Relaxed structures: Fe3Co

The amount of Pd in Fe3Co was varied, by putting it in place of one Co atom in cells of 32 and 16 atoms. In each cell the atoms and the lattice relaxed.

Fe3Co (P4/mmm), spin-polarized, relaxed in rev-vdW-DF2 (VASP):
{"group": "P4/mmm", "cell": {"a": 3.994, "c": 2.808}, "sites": [["Co", "1a", 0, 0, 0], ["Fe", "1c", 0.5, 0.5, 0], ["Fe", "2e", 0, 0.5, 0.5]]}

Pd substituting for Co in Fe3Co (P4/mmm), 12.5% Pd, spin-polarized, relaxed in PBE (Quantum ESPRESSO):
{"group": "I4/mmm", "cell": {"a": 8.121, "c": 11.418}, "sites": [["Co", "2b", 0, 0, 0.5], ["Co", "4c", 0, 0.5, 0], ["Co", "4d", 0, 0.5, 0.25], ["Co", "4e", 0, 0, 0.2499], ["Fe", "8f", 0.25, 0.25, 0.25], ["Fe", "8h", 0.2498, 0.2498, 0.5], ["Fe", "16n", 0, 0.2488, 0.3756], ["Fe", "16n", 0, 0.2571, 0.1285], ["Pd", "2a", 0, 0, 0]]}

Pd substituting for Co in Fe3Co (P4/mmm), 25% Pd, spin-polarized, relaxed in PBE (Quantum ESPRESSO):
{"group": "I4/mmm", "cell": {"a": 5.78, "c": 11.449}, "sites": [["Co", "2b", 0, 0, 0.5], ["Co", "4e", 0, 0, 0.2465], ["Fe", "4c", 0, 0.5, 0], ["Fe", "4d", 0, 0.5, 0.25], ["Fe", "16m", 0.2424, 0.2424, 0.372], ["Pd", "2a", 0, 0, 0]]}

Pd substituting for Co in Fe3Co (P4/mmm), 25% Pd, spin-polarized, relaxed in rev-vdW-DF2 (VASP):
{"group": "I4/mmm", "cell": {"a": 5.713, "c": 11.353}, "sites": [["Co", "2b", 0, 0, 0.5], ["Co", "4e", 0, 0, 0.2462], ["Fe", "4c", 0, 0.5, 0], ["Fe", "4d", 0, 0.5, 0.25], ["Fe", "16m", 0.2424, 0.2424, 0.372], ["Pd", "2a", 0, 0, 0]]}
